Relaxed structures: SrMg2PtGe

One point defect at a time was put into SrMg2PtGe: Ge vacancy; Sr vacancy; Pt interstitial. The perfect cell has 25 atoms. Its lattice was held, and the atoms relaxed.

A neutral Ge vacancy in SrMg2PtGe (I4mm), 25-atom cell, relaxed in r2SCAN:
{"group": "I4", "cell": {"a": 9.951, "c": 11.345}, "sites": [["Ge", "8c", 0.1074, 0.6994, 0.7021], ["Mg", "4b", 0, 0.5, 0.3492], ["Mg", "8c", 0.098, 0.203, 0.849], ["Mg", "8c", 0.101, 0.2019, 0.3578], ["Pt", "2a", 0, 0, 0.9787], ["Pt", "8c", 0.1002, 0.7, 0.4839], ["Sr", "2a", 0, 0, 0.6007], ["Sr", "8c", 0.0971, 0.6999, 0.1005]]}

A neutral Ge vacancy in SrMg2PtGe (I4mm), 25-atom cell, relaxed in PBEsol:
{"group": "I4", "cell": {"a": 9.878, "c": 11.343}, "sites": [["Ge", "8c", 0.1071, 0.6998, 0.7011], ["Mg", "4b", 0, 0.5, 0.3495], ["Mg", "8c", 0.0975, 0.2017, 0.8502], ["Mg", "8c", 0.1006, 0.2011, 0.3564], ["Pt", "2a", 0, 0, 0.9846], ["Pt", "8c", 0.1003, 0.7001, 0.4847], ["Sr", "2a", 0, 0, 0.5994], ["Sr", "8c", 0.0975, 0.6997, 0.0996]]}

A neutral Sr vacancy in SrMg2PtGe (I4mm), 25-atom cell, relaxed in r2SCAN:
{"group": "I4", "cell": {"a": 9.951, "c": 11.345}, "sites": [["Ge", "2a", 0, 0, 0.8096], ["Ge", "8c", 0.1024, 0.6978, 0.3021], ["Mg", "4b", 0, 0.5, 0.4484], ["Mg", "8c", 0.0968, 0.1949, 0.4422], ["Mg", "8c", 0.0977, 0.1972, 0.9584], ["Pt", "2a", 0, 0, 0.588], ["Pt", "8c", 0.1053, 0.6915, 0.0851], ["Sr", "8c", 0.0995, 0.7031, 0.7016]]}

A neutral Sr vacancy in SrMg2PtGe (I4mm), 25-atom cell, relaxed in PBEsol:
{"group": "I4", "cell": {"a": 9.878, "c": 11.343}, "sites": [["Ge", "2a", 0, 0, 0.8084], ["Ge", "8c", 0.1022, 0.699, 0.2998], ["Mg", "4b", 0, 0.5, 0.4482], ["Mg", "8c", 0.097, 0.1953, 0.4439], ["Mg", "8c", 0.098, 0.1975, 0.9598], ["Pt", "2a", 0, 0, 0.5896], ["Pt", "8c", 0.1054, 0.6905, 0.0854], ["Sr", "8c", 0.0994, 0.7031, 0.7004]]}

A neutral Pt interstitial in SrMg2PtGe (I4mm), 25-atom cell, relaxed in r2SCAN:
26
Lattice="2.2251 6.6753 -5.6726 6.6753 -2.2251 -5.6726 -6.6753 2.2251 -5.6726" pbc="T T T"
Mg 0.033 6.715 -14.28
Mg 2.24 4.448 -14.167
Sr 4.45 4.45 -11.36
Sr 0.029 4.965 -11.442
Pt 0 2.225 -11.212
Ge 2.29 2.2 -10.254
Ge -2.225 6.675 -10.198
Ge 6.619 2.181 -10.089
Mg 2.17 -0.021 -8.568
Mg 2.192 4.411 -8.608
Mg -2.17 4.471 -8.568
Mg 0 2.225 -8.54
Mg 4.393 2.203 -8.511
Mg -0.015 6.677 -8.494
Pt 4.329 -0.008 -7.045
Pt 0.011 0.056 -6.97
Pt -0.011 4.394 -6.97
Pt -4.329 4.458 -7.045
Pt 4.45 4.45 -7.047
Sr 2.196 6.16 -5.769
Sr 2.174 2.192 -5.659
Sr -2.174 2.258 -5.659
Ge 4.386 0.026 -4.581
Ge 0.056 0.045 -4.416
Mg 2.282 0.022 -2.838
Mg 0 2.225 -2.674

A neutral Pt interstitial in SrMg2PtGe (I4mm), 25-atom cell, relaxed in PBEsol:
26
Lattice="2.2088 6.6265 -5.6715 6.6265 -2.2088 -5.6715 -6.6265 2.2088 -5.6715" pbc="T T T"
Mg 0.03 6.664 -14.267
Mg 2.219 4.422 -14.161
Sr 4.418 4.418 -11.371
Sr 0.036 4.933 -11.443
Pt 0 2.209 -11.199
Ge 2.286 2.176 -10.261
Ge -2.209 6.626 -10.215
Ge 6.562 2.158 -10.112
Mg 2.155 -0.025 -8.559
Mg -2.155 4.443 -8.559
Mg 2.178 4.38 -8.596
Mg 0 2.209 -8.528
Mg 4.368 2.186 -8.495
Mg -0.01 6.622 -8.489
Pt 4.298 -0.013 -7.034
Pt 0.014 0.057 -6.958
Pt -4.298 4.431 -7.034
Pt -0.014 4.361 -6.958
Pt 4.418 4.418 -7.036
Sr 2.173 6.112 -5.771
Sr -2.16 2.234 -5.674
Sr 2.16 2.183 -5.674
Ge 4.341 0.033 -4.59
Ge 0.064 0.051 -4.441
Mg 2.259 0.023 -2.824
Mg 0 2.209 -2.673
